Relaxed structures: YbPd2Si

The outermost plane of Pd on both faces of a (010) film of YbPd2Si was replaced by Ag, Pt or Au. The film has 24 atoms in its cell. They relaxed, at the in-plane lattice that an earlier step gave it.

A (010) film of YbPd2Si, about 10 Å thick, relaxed in PBEsol:
24
Lattice="5.4022 0 0 0 7.2739 0 0 0 22.6139" pbc="T T F"
Pd 1.76 1.073 6.616
Pd 0.942 4.71 6.616
Yb 4.61 0.231 7.73
Yb 3.493 3.868 7.73
Si 0.784 2.771 7.969
Si 1.917 6.408 7.969
Pd 2.26 1.339 9.245
Pd 0.441 4.975 9.245
Pd 4.85 2.396 9.936
Pd 3.254 6.033 9.936
Si 3.439 0.902 11.307
Yb 1.991 3.491 11.307
Si 4.664 4.539 11.307
Yb 0.71 7.128 11.307
Pd 4.85 2.396 12.678
Pd 3.254 6.033 12.678
Pd 2.26 1.339 13.369
Pd 0.441 4.975 13.369
Si 0.784 2.771 14.645
Si 1.917 6.408 14.645
Yb 4.61 0.231 14.884
Yb 3.493 3.868 14.884
Pd 1.76 1.073 15.998
Pd 0.942 4.71 15.998

A (010) film of YbPd2Si, about 10 Å thick, relaxed in r2SCAN:
24
Lattice="5.4022 0 0 0 7.2739 0 0 0 22.6139" pbc="T T F"
Pd 1.767 1.066 6.566
Pd 0.934 4.703 6.566
Yb 4.61 0.224 7.681
Yb 3.493 3.861 7.681
Si 0.772 2.759 7.926
Si 1.929 6.396 7.926
Pd 2.256 1.341 9.219
Pd 0.445 4.978 9.219
Pd 4.848 2.405 9.926
Pd 3.255 6.042 9.926
Si 3.433 0.918 11.307
Yb 1.989 3.5 11.307
Si 4.671 4.555 11.307
Yb 0.712 7.137 11.307
Pd 4.848 2.405 12.688
Pd 3.255 6.042 12.688
Pd 2.256 1.341 13.395
Pd 0.445 4.978 13.395
Si 0.772 2.759 14.688
Si 1.929 6.396 14.688
Yb 4.61 0.224 14.933
Yb 3.493 3.861 14.933
Pd 1.767 1.066 16.048
Pd 0.934 4.703 16.048

A (010) film of YbPd2Si, about 10 Å thick, with Ag for the outermost Pd, relaxed in PBEsol:
24
Lattice="5.4022 0 0 0 7.2739 0 0 0 22.3816" pbc="T T F"
Ag 1.857 1.156 6.304
Ag 0.844 4.793 6.304
Yb 4.658 0.207 7.69
Yb 3.445 3.844 7.69
Si 0.738 2.768 7.858
Si 1.963 6.405 7.858
Pd 2.234 1.306 9.073
Pd 0.467 4.943 9.073
Pd 4.833 2.389 9.836
Pd 3.27 6.026 9.836
Si 3.439 0.898 11.191
Yb 1.968 3.46 11.191
Si 4.664 4.535 11.191
Yb 0.733 7.097 11.191
Pd 4.833 2.389 12.546
Pd 3.27 6.026 12.546
Pd 2.234 1.306 13.308
Pd 0.467 4.943 13.308
Si 0.738 2.768 14.523
Si 1.963 6.405 14.523
Yb 4.658 0.207 14.691
Yb 3.445 3.844 14.691
Ag 1.857 1.156 16.077
Ag 0.844 4.793 16.077

A (010) film of YbPd2Si, about 10 Å thick, with Ag for the outermost Pd, relaxed in r2SCAN:
24
Lattice="5.4022 0 0 0 7.2739 0 0 0 22.3816" pbc="T T F"
Ag 1.861 1.157 6.23
Ag 0.84 4.794 6.23
Yb 4.663 0.2 7.65
Yb 3.441 3.837 7.65
Si 0.723 2.758 7.811
Si 1.978 6.395 7.811
Pd 2.223 1.299 9.037
Pd 0.478 4.936 9.037
Pd 4.833 2.399 9.826
Pd 3.27 6.036 9.826
Si 3.433 0.915 11.191
Yb 1.965 3.467 11.191
Si 4.67 4.552 11.191
Yb 0.736 7.104 11.191
Pd 4.833 2.399 12.556
Pd 3.27 6.036 12.556
Pd 2.223 1.299 13.344
Pd 0.478 4.936 13.344
Si 0.723 2.758 14.571
Si 1.978 6.395 14.571
Yb 4.663 0.2 14.732
Yb 3.441 3.837 14.732
Ag 1.861 1.157 16.152
Ag 0.84 4.794 16.152

A (010) film of YbPd2Si, about 10 Å thick, with Pt for the outermost Pd, relaxed in PBEsol:
24
Lattice="5.4022 0 0 0 7.2739 0 0 0 22.3816" pbc="T T F"
Pt 1.768 1.048 6.541
Pt 0.933 4.685 6.541
Yb 4.589 0.213 7.513
Yb 3.514 3.85 7.513
Si 0.788 2.753 7.838
Si 1.913 6.39 7.838
Pd 2.29 1.375 9.169
Pd 0.411 5.012 9.169
Pd 4.874 2.405 9.809
Pd 3.229 6.042 9.809
Si 3.463 0.914 11.191
Yb 1.983 3.506 11.191
Si 4.641 4.55 11.191
Yb 0.719 7.143 11.191
Pd 4.874 2.405 12.572
Pd 3.229 6.042 12.572
Pd 2.29 1.375 13.213
Pd 0.411 5.012 13.213
Si 0.788 2.753 14.544
Si 1.913 6.39 14.544
Yb 4.589 0.213 14.868
Yb 3.514 3.85 14.868
Pt 1.768 1.048 15.841
Pt 0.933 4.685 15.841

A (010) film of YbPd2Si, about 10 Å thick, with Pt for the outermost Pd, relaxed in r2SCAN:
24
Lattice="5.4022 0 0 0 7.2739 0 0 0 22.3816" pbc="T T F"
Pt 1.782 1.036 6.499
Pt 0.919 4.673 6.499
Yb 4.59 0.196 7.457
Yb 3.513 3.833 7.457
Si 0.775 2.734 7.784
Si 1.926 6.371 7.784
Pd 2.29 1.391 9.149
Pd 0.412 5.028 9.149
Pd 4.879 2.418 9.796
Pd 3.224 6.055 9.796
Si 3.458 0.938 11.191
Yb 1.98 3.523 11.191
Si 4.645 4.575 11.191
Yb 0.721 7.16 11.191
Pd 4.879 2.418 12.585
Pd 3.224 6.055 12.585
Pd 2.29 1.391 13.233
Pd 0.412 5.028 13.233
Si 0.775 2.734 14.597
Si 1.926 6.371 14.597
Yb 4.59 0.196 14.925
Yb 3.513 3.833 14.925
Pt 1.782 1.036 15.883
Pt 0.919 4.673 15.883

A (010) film of YbPd2Si, about 10 Å thick, with Au for the outermost Pd, relaxed in PBEsol:
24
Lattice="5.4022 0 0 0 7.2739 0 0 0 22.3816" pbc="T T F"
Au 1.9 1.155 6.403
Au 0.802 4.792 6.403
Yb 4.638 0.193 7.527
Yb 3.465 3.83 7.527
Si 0.753 2.766 7.881
Si 1.949 6.403 7.881
Pd 2.253 1.32 9.136
Pd 0.448 4.957 9.136
Pd 4.814 2.398 9.822
Pd 3.29 6.035 9.822
Si 3.457 0.882 11.191
Yb 1.968 3.462 11.191
Si 4.646 4.519 11.191
Yb 0.734 7.099 11.191
Pd 4.814 2.398 12.56
Pd 3.29 6.035 12.56
Pd 2.253 1.32 13.246
Pd 0.448 4.957 13.246
Si 0.753 2.766 14.5
Si 1.949 6.403 14.5
Yb 4.638 0.193 14.854
Yb 3.465 3.83 14.854
Au 1.9 1.155 15.979
Au 0.802 4.792 15.979

A (010) film of YbPd2Si, about 10 Å thick, with Au for the outermost Pd, relaxed in r2SCAN:
24
Lattice="5.4022 0 0 0 7.2739 0 0 0 22.3816" pbc="T T F"
Au 1.938 1.172 6.351
Au 0.763 4.809 6.351
Yb 4.648 0.181 7.443
Yb 3.455 3.817 7.443
Si 0.735 2.753 7.846
Si 1.966 6.39 7.846
Pd 2.239 1.308 9.111
Pd 0.462 4.945 9.111
Pd 4.8 2.411 9.81
Pd 3.303 6.048 9.81
Si 3.449 0.893 11.191
Yb 1.966 3.467 11.191
Si 4.654 4.53 11.191
Yb 0.735 7.104 11.191
Pd 4.8 2.411 12.571
Pd 3.303 6.048 12.571
Pd 2.239 1.308 13.27
Pd 0.462 4.945 13.27
Si 0.735 2.753 14.535
Si 1.966 6.39 14.535
Yb 4.648 0.181 14.939
Yb 3.455 3.817 14.939
Au 1.938 1.172 16.031
Au 0.763 4.809 16.031
